Relaxed structures: SrCuNiAs2

In SrCuNiAs2, one As atom in 10 was replaced by Ge or Bi. All runs used one cell of 25 atoms, in which the atoms and the lattice relaxed.

Ge substituting for As in SrCuNiAs2 (I-4m2), 1 in 10, relaxed in PBEsol:
25
Lattice="6.1993 -5.1199 2.0694 -2.0667 -5.1199 6.2091 -6.1993 -5.1199 -2.0694" pbc="T T T"
Cu -2.008 -7.663 0
As -4.115 -6.488 -0.013
As 0 -6.354 0
Ge 0 -3.776 0
Ni -2.061 -2.567 0.02
Sr 0 -0.019 0
Ni 0.013 -7.67 2.027
As -6.209 -8.888 2.068
As -2.057 -8.888 2.072
As 2.079 -8.894 2.063
Ni -4.133 -7.68 2.07
Sr -2.087 -5.124 2.089
Sr 2.084 -5.115 2.093
Cu 0.018 -2.586 2.058
Sr -4.15 -10.235 4.116
Sr 0.02 -10.244 4.12
Cu 2.066 -7.684 4.139
As -0.014 -6.487 4.121
Ni -2.08 -12.79 4.182
Cu -2.085 -7.706 4.152
As -4.151 -6.488 4.153
As 4.146 -6.487 4.158
Cu -0.059 -12.783 6.209
As 2.053 -8.894 6.216
Ni -0.006 -7.687 6.189

Bi substituting for As in SrCuNiAs2 (I-4m2), 1 in 10, relaxed in PBEsol:
25
Lattice="6.2634 -5.2204 2.086 -2.0873 -5.2204 6.2564 -6.2634 -5.2204 -2.086" pbc="T T T"
Cu -2.079 -7.851 -0.075
As 0 -6.652 0
As -4.154 -6.626 -0.002
Bi 0 -3.692 0
Ni -2.392 -2.504 0.012
Sr 0 -0.059 0
As -2.115 -9.12 1.97
As 1.984 -9.103 2.117
Ni -4.175 -7.851 2.085
Ni -0.073 -7.866 2.082
Sr -2.102 -5.212 2.085
Sr 2.089 -5.217 2.1
As -6.236 -9.12 2.201
Cu 0.021 -2.513 2.398
Cu -2.108 -7.734 3.858
Ni -2.015 -13.087 4.175
Sr -4.177 -10.437 4.156
Sr 0.014 -10.433 4.171
Cu 2.088 -7.841 4.171
As -4.197 -6.626 4.173
As -0.003 -6.636 4.155
As 4.179 -6.636 4.188
As 2.192 -9.103 6.226
Ni 0.304 -7.725 6.244
Cu -0.008 -13.071 6.331
